Relaxed structures: Ti3Mo5

Biaxial strain was applied to Ti3Mo5 in the (110) plane. Positive strain is tensile. The atoms and the rest of the lattice relaxed, so that the only stress is the imposed one.

Ti3Mo5 (P4/mmm), relaxed in r2SCAN+SOC:
{"group": "P4/mmm", "cell": {"a": 3.143, "c": 12.704}, "sites": [["Mo", "1b", 0, 0, 0.5], ["Mo", "2g", 0, 0, 0.2449], ["Mo", "2h", 0.5, 0.5, 0.1299], ["Ti", "1a", 0, 0, 0], ["Ti", "2h", 0.5, 0.5, 0.3771]]}

Ti3Mo5 (P4/mmm), relaxed in HSE06:
{"group": "P4/mmm", "cell": {"a": 3.125, "c": 12.71}, "sites": [["Mo", "1b", 0, 0, 0.5], ["Mo", "2g", 0, 0, 0.244], ["Mo", "2h", 0.5, 0.5, 0.1309], ["Ti", "1a", 0, 0, 0], ["Ti", "2h", 0.5, 0.5, 0.3774]]}

Ti3Mo5 (P4/mmm), relaxed in HSE03:
{"group": "P4/mmm", "cell": {"a": 3.128, "c": 12.704}, "sites": [["Mo", "1b", 0, 0, 0.5], ["Mo", "2g", 0, 0, 0.2442], ["Mo", "2h", 0.5, 0.5, 0.1307], ["Ti", "1a", 0, 0, 0], ["Ti", "2h", 0.5, 0.5, 0.3772]]}

Ti3Mo5 (P4/mmm), -2.4% biaxial strain in the (110) plane, relaxed in r2SCAN:
{"group": "Cmmm", "cell": {"a": 4.337, "b": 4.577, "c": 12.398}, "sites": [["Mo", "2d", 0, 0, 0.5], ["Mo", "4k", 0, 0, 0.246], ["Mo", "4l", 0, 0.5, 0.1293], ["Ti", "2a", 0, 0, 0], ["Ti", "4l", 0, 0.5, 0.3775]]}

Ti3Mo5 (P4/mmm), -2.4% biaxial strain in the (110) plane, relaxed in PBEsol:
{"group": "Cmmm", "cell": {"a": 4.303, "b": 4.536, "c": 12.286}, "sites": [["Mo", "2d", 0, 0, 0.5], ["Mo", "4k", 0, 0, 0.2467], ["Mo", "4l", 0, 0.5, 0.1285], ["Ti", "2a", 0, 0, 0], ["Ti", "4l", 0, 0.5, 0.3772]]}

Ti3Mo5 (P4/mmm), -2.4% biaxial strain in the (110) plane, relaxed in r2SCAN+SOC:
{"group": "Cmmm", "cell": {"a": 4.338, "b": 4.578, "c": 12.399}, "sites": [["Mo", "2d", 0, 0, 0.5], ["Mo", "4k", 0, 0, 0.246], ["Mo", "4l", 0, 0.5, 0.1293], ["Ti", "2a", 0, 0, 0], ["Ti", "4l", 0, 0.5, 0.3775]]}

Ti3Mo5 (P4/mmm), -2.4% biaxial strain in the (110) plane, relaxed in HSE06:
{"group": "Cmmm", "cell": {"a": 4.315, "b": 4.567, "c": 12.401}, "sites": [["Mo", "2d", 0, 0, 0.5], ["Mo", "4k", 0, 0, 0.2452], ["Mo", "4l", 0, 0.5, 0.1304], ["Ti", "2a", 0, 0, 0], ["Ti", "4l", 0, 0.5, 0.3784]]}

Ti3Mo5 (P4/mmm), -2.4% biaxial strain in the (110) plane, relaxed in HSE03:
{"group": "Cmmm", "cell": {"a": 4.318, "b": 4.566, "c": 12.396}, "sites": [["Mo", "2d", 0, 0, 0.5], ["Mo", "4k", 0, 0, 0.2454], ["Mo", "4l", 0, 0.5, 0.1302], ["Ti", "2a", 0, 0, 0], ["Ti", "4l", 0, 0.5, 0.3781]]}

Ti3Mo5 (P4/mmm), -1.2% biaxial strain in the (110) plane, relaxed in r2SCAN:
{"group": "Cmmm", "cell": {"a": 4.391, "b": 4.51, "c": 12.551}, "sites": [["Mo", "2d", 0, 0, 0.5], ["Mo", "4k", 0, 0, 0.2454], ["Mo", "4l", 0, 0.5, 0.1297], ["Ti", "2a", 0, 0, 0], ["Ti", "4l", 0, 0.5, 0.3772]]}

Ti3Mo5 (P4/mmm), -1.2% biaxial strain in the (110) plane, relaxed in PBEsol:
{"group": "Cmmm", "cell": {"a": 4.356, "b": 4.47, "c": 12.437}, "sites": [["Mo", "2d", 0, 0, 0.5], ["Mo", "4k", 0, 0, 0.2461], ["Mo", "4l", 0, 0.5, 0.1288], ["Ti", "2a", 0, 0, 0], ["Ti", "4l", 0, 0.5, 0.3769]]}

Ti3Mo5 (P4/mmm), -1.2% biaxial strain in the (110) plane, relaxed in r2SCAN+SOC:
{"group": "Cmmm", "cell": {"a": 4.391, "b": 4.51, "c": 12.551}, "sites": [["Mo", "2d", 0, 0, 0.5], ["Mo", "4k", 0, 0, 0.2454], ["Mo", "4l", 0, 0.5, 0.1296], ["Ti", "2a", 0, 0, 0], ["Ti", "4l", 0, 0.5, 0.3772]]}

Ti3Mo5 (P4/mmm), -1.2% biaxial strain in the (110) plane, relaxed in HSE06:
{"group": "Cmmm", "cell": {"a": 4.368, "b": 4.486, "c": 12.554}, "sites": [["Mo", "2d", 0, 0, 0.5], ["Mo", "4k", 0, 0, 0.2446], ["Mo", "4l", 0, 0.5, 0.1306], ["Ti", "2a", 0, 0, 0], ["Ti", "4l", 0, 0.5, 0.3779]]}

Ti3Mo5 (P4/mmm), -1.2% biaxial strain in the (110) plane, relaxed in HSE03:
{"group": "Cmmm", "cell": {"a": 4.371, "b": 4.489, "c": 12.549}, "sites": [["Mo", "2d", 0, 0, 0.5], ["Mo", "4k", 0, 0, 0.2447], ["Mo", "4l", 0, 0.5, 0.1304], ["Ti", "2a", 0, 0, 0], ["Ti", "4l", 0, 0.5, 0.3777]]}

Ti3Mo5 (P4/mmm), +1.2% biaxial strain in the (110) plane, relaxed in r2SCAN:
{"group": "Cmmm", "cell": {"a": 4.383, "b": 4.497, "c": 12.855}, "sites": [["Mo", "2d", 0, 0, 0.5], ["Mo", "4k", 0, 0, 0.2443], ["Mo", "4l", 0, 0.5, 0.1302], ["Ti", "2a", 0, 0, 0], ["Ti", "4l", 0, 0.5, 0.3769]]}

Ti3Mo5 (P4/mmm), +1.2% biaxial strain in the (110) plane, relaxed in PBEsol:
{"group": "Cmmm", "cell": {"a": 4.352, "b": 4.462, "c": 12.739}, "sites": [["Mo", "2d", 0, 0, 0.5], ["Mo", "4k", 0, 0, 0.2452], ["Mo", "4l", 0, 0.5, 0.1293], ["Ti", "2a", 0, 0, 0], ["Ti", "4l", 0, 0.5, 0.3766]]}

Ti3Mo5 (P4/mmm), +1.2% biaxial strain in the (110) plane, relaxed in r2SCAN+SOC:
{"group": "Cmmm", "cell": {"a": 4.384, "b": 4.498, "c": 12.856}, "sites": [["Mo", "2d", 0, 0, 0.5], ["Mo", "4k", 0, 0, 0.2444], ["Mo", "4l", 0, 0.5, 0.1302], ["Ti", "2a", 0, 0, 0], ["Ti", "4l", 0, 0.5, 0.3769]]}

Ti3Mo5 (P4/mmm), +1.2% biaxial strain in the (110) plane, relaxed in HSE06:
{"group": "Cmmm", "cell": {"a": 4.348, "b": 4.474, "c": 12.859}, "sites": [["Mo", "2d", 0, 0, 0.5], ["Mo", "4k", 0, 0, 0.2434], ["Mo", "4l", 0, 0.5, 0.1309], ["Ti", "2a", 0, 0, 0], ["Ti", "4l", 0, 0.5, 0.3771]]}

Ti3Mo5 (P4/mmm), +1.2% biaxial strain in the (110) plane, relaxed in HSE03:
{"group": "Cmmm", "cell": {"a": 4.354, "b": 4.478, "c": 12.854}, "sites": [["Mo", "2d", 0, 0, 0.5], ["Mo", "4k", 0, 0, 0.2436], ["Mo", "4l", 0, 0.5, 0.1308], ["Ti", "2a", 0, 0, 0], ["Ti", "4l", 0, 0.5, 0.3769]]}

Ti3Mo5 (P4/mmm), +2.4% biaxial strain in the (110) plane, relaxed in r2SCAN:
{"group": "Cmmm", "cell": {"a": 4.324, "b": 4.551, "c": 13.008}, "sites": [["Mo", "2d", 0, 0, 0.5], ["Mo", "4k", 0, 0, 0.2439], ["Mo", "4l", 0, 0.5, 0.1303], ["Ti", "2a", 0, 0, 0], ["Ti", "4l", 0, 0.5, 0.3766]]}

Ti3Mo5 (P4/mmm), +2.4% biaxial strain in the (110) plane, relaxed in PBEsol:
{"group": "Cmmm", "cell": {"a": 4.295, "b": 4.515, "c": 12.89}, "sites": [["Mo", "2d", 0, 0, 0.5], ["Mo", "4k", 0, 0, 0.2448], ["Mo", "4l", 0, 0.5, 0.1295], ["Ti", "2a", 0, 0, 0], ["Ti", "4l", 0, 0.5, 0.3764]]}

Ti3Mo5 (P4/mmm), +2.4% biaxial strain in the (110) plane, relaxed in r2SCAN+SOC:
{"group": "Cmmm", "cell": {"a": 4.324, "b": 4.551, "c": 13.009}, "sites": [["Mo", "2d", 0, 0, 0.5], ["Mo", "4k", 0, 0, 0.2439], ["Mo", "4l", 0, 0.5, 0.1303], ["Ti", "2a", 0, 0, 0], ["Ti", "4l", 0, 0.5, 0.3766]]}

Ti3Mo5 (P4/mmm), +2.4% biaxial strain in the (110) plane, relaxed in HSE06:
{"group": "Cmmm", "cell": {"a": 4.292, "b": 4.527, "c": 13.011}, "sites": [["Mo", "2d", 0, 0, 0.5], ["Mo", "4k", 0, 0, 0.2429], ["Mo", "4l", 0, 0.5, 0.131], ["Ti", "2a", 0, 0, 0], ["Ti", "4l", 0, 0.5, 0.3767]]}

Ti3Mo5 (P4/mmm), +2.4% biaxial strain in the (110) plane, relaxed in HSE03:
{"group": "Cmmm", "cell": {"a": 4.298, "b": 4.531, "c": 13.006}, "sites": [["Mo", "2d", 0, 0, 0.5], ["Mo", "4k", 0, 0, 0.2431], ["Mo", "4l", 0, 0.5, 0.1309], ["Ti", "2a", 0, 0, 0], ["Ti", "4l", 0, 0.5, 0.3766]]}

Ti3Mo5 (P4/mmm), +2.4% biaxial strain in the (110) plane, other dimensions held, relaxed in r2SCAN:
{"group": "Cmmm", "cell": {"a": 4.444, "b": 4.551, "c": 13.008}, "sites": [["Mo", "2d", 0, 0, 0.5], ["Mo", "4k", 0, 0, 0.2432], ["Mo", "4l", 0, 0.5, 0.1311], ["Ti", "2a", 0, 0, 0], ["Ti", "4l", 0, 0.5, 0.3773]]}

Ti3Mo5 (P4/mmm), +2.4% biaxial strain in the (110) plane, other dimensions held, relaxed in PBEsol:
{"group": "Cmmm", "cell": {"a": 4.409, "b": 4.515, "c": 12.89}, "sites": [["Mo", "2d", 0, 0, 0.5], ["Mo", "4k", 0, 0, 0.2442], ["Mo", "4l", 0, 0.5, 0.1302], ["Ti", "2a", 0, 0, 0], ["Ti", "4l", 0, 0.5, 0.3768]]}

Ti3Mo5 (P4/mmm), +2.4% biaxial strain in the (110) plane, other dimensions held, relaxed in r2SCAN+SOC:
{"group": "Cmmm", "cell": {"a": 4.444, "b": 4.551, "c": 13.009}, "sites": [["Mo", "2d", 0, 0, 0.5], ["Mo", "4k", 0, 0, 0.2432], ["Mo", "4l", 0, 0.5, 0.1311], ["Ti", "2a", 0, 0, 0], ["Ti", "4l", 0, 0.5, 0.3773]]}

Ti3Mo5 (P4/mmm), +2.4% biaxial strain in the (110) plane, other dimensions held, relaxed in HSE06:
{"group": "Cmmm", "cell": {"a": 4.421, "b": 4.527, "c": 13.011}, "sites": [["Mo", "2d", 0, 0, 0.5], ["Mo", "4k", 0, 0, 0.2422], ["Mo", "4l", 0, 0.5, 0.1318], ["Ti", "2a", 0, 0, 0], ["Ti", "4l", 0, 0.5, 0.3776]]}

Ti3Mo5 (P4/mmm), +2.4% biaxial strain in the (110) plane, other dimensions held, relaxed in HSE03:
{"group": "Cmmm", "cell": {"a": 4.424, "b": 4.531, "c": 13.006}, "sites": [["Mo", "2d", 0, 0, 0.5], ["Mo", "4k", 0, 0, 0.2425], ["Mo", "4l", 0, 0.5, 0.1317], ["Ti", "2a", 0, 0, 0], ["Ti", "4l", 0, 0.5, 0.3773]]}
